Relaxed structures: La6Bi2AsTe3

One point defect at a time was put into La6Bi2AsTe3: Te vacancy (site 1 of 2); Te vacancy (site 2 of 2); La vacancy (next to 1 As, 2 Bi and 3 Te). The perfect cell has 36 atoms. Its lattice was held, and the atoms relaxed.

La6Bi2AsTe3 (P-1), relaxed in r2SCAN:
{"group": "P-1", "cell": {"a": 4.584, "b": 9.234, "c": 10.291, "alpha": 102.94, "beta": 102.87, "gamma": 90.0}, "sites": [["As", "1a", 0, 0, 0], ["Bi", "2i", 0.3339, 0.6664, 0.6676], ["La", "2i", 0.1564, 0.0792, 0.3131], ["La", "2i", 0.1661, 0.5827, 0.3323], ["La", "2i", 0.499, 0.2267, 0.9984], ["Te", "1c", 0, 0.5, 0], ["Te", "2i", 0.3304, 0.1645, 0.6605]]}

La6Bi2AsTe3 (P-1), relaxed in PBEsol:
{"group": "P-1", "cell": {"a": 4.516, "b": 9.085, "c": 10.118, "alpha": 77.27, "beta": 77.1, "gamma": 90.0}, "sites": [["As", "1a", 0, 0, 0], ["Bi", "2i", 0.3341, 0.6662, 0.332], ["La", "2i", 0.1572, 0.0785, 0.6852], ["La", "2i", 0.1659, 0.5844, 0.668], ["La", "2i", 0.4982, 0.2286, 0.0033], ["Te", "1c", 0, 0.5, 0], ["Te", "2i", 0.3297, 0.164, 0.3408]]}

A neutral Te vacancy (site 1 of 2) in La6Bi2AsTe3 (P-1), 36-atom cell, relaxed in r2SCAN:
{"group": "P-1", "cell": {"a": 10.31, "b": 12.163, "c": 12.163, "alpha": 111.15, "beta": 94.68, "gamma": 114.91}, "sites": [["As", "1a", 0, 0, 0], ["As", "2i", 0.0009, 0.6669, 0.6667], ["Bi", "2i", 0.3346, 0.1135, 0.7759], ["Bi", "2i", 0.3349, 0.7763, 0.4454], ["Bi", "2i", 0.335, 0.4445, 0.1142], ["La", "2i", 0.0785, 0.8493, 0.5354], ["La", "2i", 0.0797, 0.5164, 0.2036], ["La", "2i", 0.0801, 0.1849, 0.8695], ["La", "2i", 0.2221, 0.2368, 0.2399], ["La", "2i", 0.2241, 0.5761, 0.5786], ["La", "2i", 0.2303, 0.9102, 0.9095], ["La", "2i", 0.4158, 0.3072, 0.6363], ["La", "2i", 0.4169, 0.973, 0.3057], ["La", "2i", 0.417, 0.6389, 0.972], ["Te", "2i", 0.1643, 0.0514, 0.3907], ["Te", "2i", 0.1648, 0.719, 0.0572], ["Te", "2i", 0.1649, 0.386, 0.7248], ["Te", "2i", 0.4994, 0.1683, 0.1683]]}

A neutral Te vacancy (site 1 of 2) in La6Bi2AsTe3 (P-1), 36-atom cell, relaxed in PBEsol:
{"group": "P-1", "cell": {"a": 10.145, "b": 11.965, "c": 11.965, "alpha": 111.03, "beta": 94.88, "gamma": 114.76}, "sites": [["As", "1a", 0, 0, 0], ["As", "2i", 0.0003, 0.6668, 0.6666], ["Bi", "2i", 0.3349, 0.1138, 0.7759], ["Bi", "2i", 0.335, 0.7761, 0.4455], ["Bi", "2i", 0.3354, 0.4446, 0.1146], ["La", "2i", 0.0778, 0.8502, 0.5341], ["La", "2i", 0.0789, 0.517, 0.2022], ["La", "2i", 0.0793, 0.1857, 0.8684], ["La", "2i", 0.2225, 0.2353, 0.2398], ["La", "2i", 0.2246, 0.5767, 0.5805], ["La", "2i", 0.2324, 0.9102, 0.9109], ["La", "2i", 0.4142, 0.3065, 0.6357], ["La", "2i", 0.4151, 0.6384, 0.9711], ["La", "2i", 0.4152, 0.9728, 0.3049], ["Te", "2i", 0.1638, 0.0507, 0.3911], ["Te", "2i", 0.1644, 0.3852, 0.725], ["Te", "2i", 0.1645, 0.7184, 0.0576], ["Te", "2i", 0.4994, 0.1683, 0.1682]]}

A neutral Te vacancy (site 2 of 2) in La6Bi2AsTe3 (P-1), 36-atom cell, relaxed in r2SCAN:
35
Lattice="-2.1156 4.5839 8.9889 -10.0328 6.8759 0.0068 -10.0328 -6.8759 0.0068" pbc="T T T"
As -10.032 -2.287 0.011
As -10.028 6.875 0.009
La -7.048 -2.307 0.71
La -17.129 0.002 0.711
La -7.05 2.302 0.717
Te -3.752 2.314 1.496
Te -13.781 4.564 1.479
La -10.558 -0.002 2.039
La -10.531 -4.568 2.052
La -10.529 4.57 2.05
Bi -7.436 -0.001 2.985
Bi -17.42 2.282 3.003
Bi -7.386 4.594 3.001
La -4.226 -0.006 3.732
La -14.237 2.281 3.746
La -14.245 -2.288 3.791
Te -11.092 -2.282 4.498
Te -11.092 2.283 4.495
Te -11.095 6.874 4.496
La -7.941 2.288 5.245
La -17.969 4.582 5.247
La -7.928 6.882 5.243
Bi -14.777 0.031 6.025
Bi -4.741 2.285 6.002
Bi -14.774 4.558 5.977
La -11.641 0.006 6.949
La -11.638 9.174 6.943
La -11.657 4.574 6.952
Te -8.378 -0.014 7.522
Te -18.411 2.302 7.535
Te -8.394 4.588 7.517
La -15.125 2.314 8.315
La -5.09 4.593 8.301
La -15.124 6.856 8.279
As -12.147 6.874 8.993

A neutral Te vacancy (site 2 of 2) in La6Bi2AsTe3 (P-1), 36-atom cell, relaxed in PBEsol:
35
Lattice="-2.0638 4.5161 8.847 -9.8627 6.7741 -0.0111 -9.8627 -6.7741 -0.0111" pbc="T T T"
As -9.864 -2.251 -0.008
As -19.718 0 -0.021
La -6.911 -2.273 0.677
La -16.824 0.002 0.665
La -6.912 2.269 0.685
Te -13.555 4.493 1.427
Te -3.698 2.283 1.468
La -10.368 -4.5 2.018
La -10.381 -0.002 2.002
La -10.366 4.501 2.014
Bi -7.31 -0.001 2.927
Bi -17.125 2.249 2.929
Bi -7.26 4.526 2.946
La -13.984 2.239 3.644
La -13.994 -2.248 3.702
La -4.143 -0.007 3.65
Te -10.898 -2.247 4.408
Te -10.898 2.248 4.403
Te -10.903 6.772 4.403
La -7.809 2.254 5.166
La -17.666 4.513 5.151
La -7.799 6.781 5.163
Bi -14.518 0.039 5.917
Bi -4.647 2.252 5.901
Bi -14.504 4.482 5.85
La -11.411 0.007 6.804
La -11.42 4.507 6.804
La -11.407 9.037 6.8
Te -8.212 -0.014 7.394
Te -18.074 2.268 7.39
Te -8.223 4.521 7.392
La -14.866 6.754 8.124
La -14.871 2.283 8.172
La -5.007 4.525 8.176
As -11.927 6.769 8.832

A neutral La vacancy (next to 1 As, 2 Bi and 3 Te) in La6Bi2AsTe3 (P-1), 36-atom cell, relaxed in r2SCAN:
35
Lattice="-2.1156 4.5839 8.9889 -10.0328 6.8759 0.0068 -10.0328 -6.8759 0.0068" pbc="T T T"
As -10.026 -2.311 0.014
As -10.028 2.309 0.014
La -7.02 -2.335 0.727
La -7.022 2.33 0.741
Te -13.73 0 1.498
Te -3.731 2.297 1.495
Te -13.761 4.579 1.499
La -10.489 -4.621 2.061
La -10.508 0 2.065
La -10.491 4.62 2.066
Bi -7.394 4.646 2.946
Bi -7.391 -0.011 2.997
Bi -17.423 2.243 2.951
La -14.291 -2.272 3.744
La -14.288 2.274 3.738
La -4.225 -0.002 3.759
Te -11.092 -2.302 4.506
Te -11.099 2.288 4.51
Te -11.093 6.89 4.522
La -7.921 2.301 5.221
La -7.913 6.895 5.209
La -17.95 4.557 5.263
Bi -14.758 0.01 6.014
Bi -4.727 2.29 5.998
Bi -14.766 4.576 5.999
La -11.629 -0.049 6.981
La -11.652 4.584 6.955
La -11.631 9.218 6.991
Te -8.397 -0.011 7.501
Te -18.435 2.301 7.533
Te -8.432 4.589 7.511
La -15.159 2.308 8.291
La -5.193 4.585 8.256
La -15.161 6.86 8.286
As -2.27 4.584 8.966

A neutral La vacancy (next to 1 As, 2 Bi and 3 Te) in La6Bi2AsTe3 (P-1), 36-atom cell, relaxed in PBEsol:
35
Lattice="-2.0638 4.5161 8.847 -9.8627 6.7741 -0.0111 -9.8627 -6.7741 -0.0111" pbc="T T T"
As -9.857 -2.273 -0.003
As -9.86 2.27 -0.001
La -6.886 -2.303 0.688
La -6.89 2.296 0.711
Te -13.544 0.001 1.438
Te -13.538 4.511 1.45
Te -3.678 2.263 1.464
La -10.332 -4.548 2.025
La -10.355 -0.002 2.027
La -10.334 4.548 2.032
Bi -17.115 2.17 2.843
Bi -7.269 -0.013 2.934
Bi -7.26 4.613 2.871
La -14.023 2.24 3.649
La -14.026 -2.239 3.655
La -4.139 -0.001 3.681
Te -10.895 -2.269 4.417
Te -10.899 2.252 4.425
Te -10.897 6.79 4.439
La -7.78 2.274 5.131
La -17.64 4.475 5.139
La -7.778 6.8 5.148
Bi -14.493 0.009 5.898
Bi -4.633 2.258 5.897
Bi -14.504 4.507 5.878
La -11.402 -0.047 6.841
La -11.427 4.517 6.815
La -11.406 9.077 6.853
Te -8.227 -0.031 7.369
Te -18.102 2.299 7.414
Te -8.262 4.521 7.385
La -14.898 2.27 8.145
La -5.09 4.517 8.135
La -14.901 6.761 8.137
As -2.188 4.515 8.834
